Relaxed structures: Ga5Al2Sb7

A uniaxial stress strained Ga5Al2Sb7 along [001]. Positive strain is tensile. The atoms and the rest of the lattice relaxed, so that the only stress is the imposed one.

Ga5Al2Sb7 (I-4m2), relaxed in HSE06 (VASP):
{"group": "I-4m2", "cell": {"a": 4.349, "c": 42.947}, "sites": [["Al", "4e", 0, 0, 0.286], ["Ga", "2a", 0, 0, 0], ["Ga", "4e", 0, 0, 0.1424], ["Ga", "4e", 0, 0, 0.4288], ["Sb", "2d", 0, 0.5, 0.75], ["Sb", "4f", 0, 0.5, 0.0356], ["Sb", "4f", 0, 0.5, 0.1781], ["Sb", "4f", 0, 0.5, 0.6068]]}

Ga5Al2Sb7 (I-4m2), relaxed in PBEsol (VASP):
{"group": "I-4m2", "cell": {"a": 4.341, "c": 42.757}, "sites": [["Al", "4e", 0, 0, 0.2862], ["Ga", "2a", 0, 0, 0], ["Ga", "4e", 0, 0, 0.142], ["Ga", "4e", 0, 0, 0.429], ["Sb", "2d", 0, 0.5, 0.75], ["Sb", "4f", 0, 0.5, 0.0355], ["Sb", "4f", 0, 0.5, 0.1777], ["Sb", "4f", 0, 0.5, 0.6065]]}

Ga5Al2Sb7 (I-4m2), -2.4% uniaxial strain along [001], relaxed in HSE06 (VASP):
{"group": "I-4m2", "cell": {"a": 4.383, "c": 41.916}, "sites": [["Al", "4e", 0, 0, 0.286], ["Ga", "2a", 0, 0, 0], ["Ga", "4e", 0, 0, 0.1424], ["Ga", "4e", 0, 0, 0.4288], ["Sb", "2d", 0, 0.5, 0.75], ["Sb", "4f", 0, 0.5, 0.0356], ["Sb", "4f", 0, 0.5, 0.1781], ["Sb", "4f", 0, 0.5, 0.6068]]}

Ga5Al2Sb7 (I-4m2), -2.4% uniaxial strain along [001], relaxed in PBEsol (VASP):
{"group": "I-4m2", "cell": {"a": 4.376, "c": 41.731}, "sites": [["Al", "4e", 0, 0, 0.2862], ["Ga", "2a", 0, 0, 0], ["Ga", "4e", 0, 0, 0.1421], ["Ga", "4e", 0, 0, 0.4289], ["Sb", "2d", 0, 0.5, 0.75], ["Sb", "4f", 0, 0.5, 0.0355], ["Sb", "4f", 0, 0.5, 0.1777], ["Sb", "4f", 0, 0.5, 0.6066]]}

Ga5Al2Sb7 (I-4m2), -2.4% uniaxial strain along [001], relaxed in r2SCAN (VASP):
{"group": "I-4m2", "cell": {"a": 4.386, "c": 41.913}, "sites": [["Al", "4e", 0, 0, 0.2861], ["Ga", "2a", 0, 0, 0], ["Ga", "4e", 0, 0, 0.1422], ["Ga", "4e", 0, 0, 0.4289], ["Sb", "2d", 0, 0.5, 0.75], ["Sb", "4f", 0, 0.5, 0.0356], ["Sb", "4f", 0, 0.5, 0.1779], ["Sb", "4f", 0, 0.5, 0.6067]]}

Ga5Al2Sb7 (I-4m2), -1.2% uniaxial strain along [001], relaxed in HSE06 (VASP):
{"group": "I-4m2", "cell": {"a": 4.366, "c": 42.431}, "sites": [["Al", "4e", 0, 0, 0.286], ["Ga", "2a", 0, 0, 0], ["Ga", "4e", 0, 0, 0.1424], ["Ga", "4e", 0, 0, 0.4288], ["Sb", "2d", 0, 0.5, 0.75], ["Sb", "4f", 0, 0.5, 0.0356], ["Sb", "4f", 0, 0.5, 0.1781], ["Sb", "4f", 0, 0.5, 0.6068]]}

Ga5Al2Sb7 (I-4m2), -1.2% uniaxial strain along [001], relaxed in PBEsol (VASP):
{"group": "I-4m2", "cell": {"a": 4.358, "c": 42.244}, "sites": [["Al", "4e", 0, 0, 0.2862], ["Ga", "2a", 0, 0, 0], ["Ga", "4e", 0, 0, 0.1421], ["Ga", "4e", 0, 0, 0.429], ["Sb", "2d", 0, 0.5, 0.75], ["Sb", "4f", 0, 0.5, 0.0355], ["Sb", "4f", 0, 0.5, 0.1777], ["Sb", "4f", 0, 0.5, 0.6065]]}

Ga5Al2Sb7 (I-4m2), -1.2% uniaxial strain along [001], relaxed in r2SCAN (VASP):
{"group": "I-4m2", "cell": {"a": 4.369, "c": 42.428}, "sites": [["Al", "4e", 0, 0, 0.2861], ["Ga", "2a", 0, 0, 0], ["Ga", "4e", 0, 0, 0.1422], ["Ga", "4e", 0, 0, 0.4289], ["Sb", "2d", 0, 0.5, 0.75], ["Sb", "4f", 0, 0.5, 0.0355], ["Sb", "4f", 0, 0.5, 0.1779], ["Sb", "4f", 0, 0.5, 0.6066]]}

Ga5Al2Sb7 (I-4m2), +1.2% uniaxial strain along [001], relaxed in HSE06 (VASP):
{"group": "I-4m2", "cell": {"a": 4.333, "c": 43.462}, "sites": [["Al", "4e", 0, 0, 0.286], ["Ga", "2a", 0, 0, 0], ["Ga", "4e", 0, 0, 0.1424], ["Ga", "4e", 0, 0, 0.4288], ["Sb", "2d", 0, 0.5, 0.75], ["Sb", "4f", 0, 0.5, 0.0356], ["Sb", "4f", 0, 0.5, 0.1781], ["Sb", "4f", 0, 0.5, 0.6068]]}

Ga5Al2Sb7 (I-4m2), +1.2% uniaxial strain along [001], relaxed in PBEsol (VASP):
{"group": "I-4m2", "cell": {"a": 4.325, "c": 43.27}, "sites": [["Al", "4e", 0, 0, 0.2862], ["Ga", "2a", 0, 0, 0], ["Ga", "4e", 0, 0, 0.1421], ["Ga", "4e", 0, 0, 0.429], ["Sb", "2d", 0, 0.5, 0.75], ["Sb", "4f", 0, 0.5, 0.0355], ["Sb", "4f", 0, 0.5, 0.1777], ["Sb", "4f", 0, 0.5, 0.6066]]}

Ga5Al2Sb7 (I-4m2), +1.2% uniaxial strain along [001], relaxed in r2SCAN (VASP):
{"group": "I-4m2", "cell": {"a": 4.337, "c": 43.459}, "sites": [["Al", "4e", 0, 0, 0.2861], ["Ga", "2a", 0, 0, 0], ["Ga", "4e", 0, 0, 0.1422], ["Ga", "4e", 0, 0, 0.4289], ["Sb", "2d", 0, 0.5, 0.75], ["Sb", "4f", 0, 0.5, 0.0356], ["Sb", "4f", 0, 0.5, 0.1779], ["Sb", "4f", 0, 0.5, 0.6067]]}

Ga5Al2Sb7 (I-4m2), +2.4% uniaxial strain along [001], relaxed in HSE06 (VASP):
{"group": "I-4m2", "cell": {"a": 4.318, "c": 43.977}, "sites": [["Al", "4e", 0, 0, 0.214], ["Ga", "2b", 0, 0, 0.5], ["Ga", "4e", 0, 0, 0.0712], ["Ga", "4e", 0, 0, 0.3576], ["Sb", "2c", 0, 0.5, 0.25], ["Sb", "4f", 0, 0.5, 0.1068], ["Sb", "4f", 0, 0.5, 0.5356], ["Sb", "4f", 0, 0.5, 0.6781]]}

Ga5Al2Sb7 (I-4m2), +2.4% uniaxial strain along [001], relaxed in PBEsol (VASP):
{"group": "I-4m2", "cell": {"a": 4.309, "c": 43.783}, "sites": [["Al", "4e", 0, 0, 0.2862], ["Ga", "2a", 0, 0, 0], ["Ga", "4e", 0, 0, 0.142], ["Ga", "4e", 0, 0, 0.429], ["Sb", "2d", 0, 0.5, 0.75], ["Sb", "4f", 0, 0.5, 0.0355], ["Sb", "4f", 0, 0.5, 0.1777], ["Sb", "4f", 0, 0.5, 0.6066]]}

Ga5Al2Sb7 (I-4m2), +2.4% uniaxial strain along [001], relaxed in r2SCAN (VASP):
{"group": "I-4m2", "cell": {"a": 4.322, "c": 43.974}, "sites": [["Al", "4e", 0, 0, 0.2861], ["Ga", "2a", 0, 0, 0], ["Ga", "4e", 0, 0, 0.1422], ["Ga", "4e", 0, 0, 0.4289], ["Sb", "2d", 0, 0.5, 0.75], ["Sb", "4f", 0, 0.5, 0.0355], ["Sb", "4f", 0, 0.5, 0.1778], ["Sb", "4f", 0, 0.5, 0.6066]]}

Ga5Al2Sb7 (I-4m2), +2.4% uniaxial strain along [001], other dimensions held, relaxed in HSE06 (VASP):
{"group": "I-4m2", "cell": {"a": 4.349, "c": 43.977}, "sites": [["Al", "4e", 0, 0, 0.214], ["Ga", "2b", 0, 0, 0.5], ["Ga", "4e", 0, 0, 0.0712], ["Ga", "4e", 0, 0, 0.3576], ["Sb", "2c", 0, 0.5, 0.25], ["Sb", "4f", 0, 0.5, 0.1068], ["Sb", "4f", 0, 0.5, 0.5356], ["Sb", "4f", 0, 0.5, 0.6781]]}

Ga5Al2Sb7 (I-4m2), +2.4% uniaxial strain along [001], other dimensions held, relaxed in PBEsol (VASP):
{"group": "I-4m2", "cell": {"a": 4.341, "c": 43.783}, "sites": [["Al", "4e", 0, 0, 0.2138], ["Ga", "2b", 0, 0, 0.5], ["Ga", "4e", 0, 0, 0.0711], ["Ga", "4e", 0, 0, 0.3579], ["Sb", "2c", 0, 0.5, 0.25], ["Sb", "4f", 0, 0.5, 0.1066], ["Sb", "4f", 0, 0.5, 0.5355], ["Sb", "4f", 0, 0.5, 0.6777]]}

Ga5Al2Sb7 (I-4m2), +2.4% uniaxial strain along [001], other dimensions held, relaxed in r2SCAN (VASP):
{"group": "I-4m2", "cell": {"a": 4.353, "c": 43.974}, "sites": [["Al", "4e", 0, 0, 0.2861], ["Ga", "2a", 0, 0, 0], ["Ga", "4e", 0, 0, 0.1422], ["Ga", "4e", 0, 0, 0.4289], ["Sb", "2d", 0, 0.5, 0.75], ["Sb", "4f", 0, 0.5, 0.0355], ["Sb", "4f", 0, 0.5, 0.1779], ["Sb", "4f", 0, 0.5, 0.6067]]}
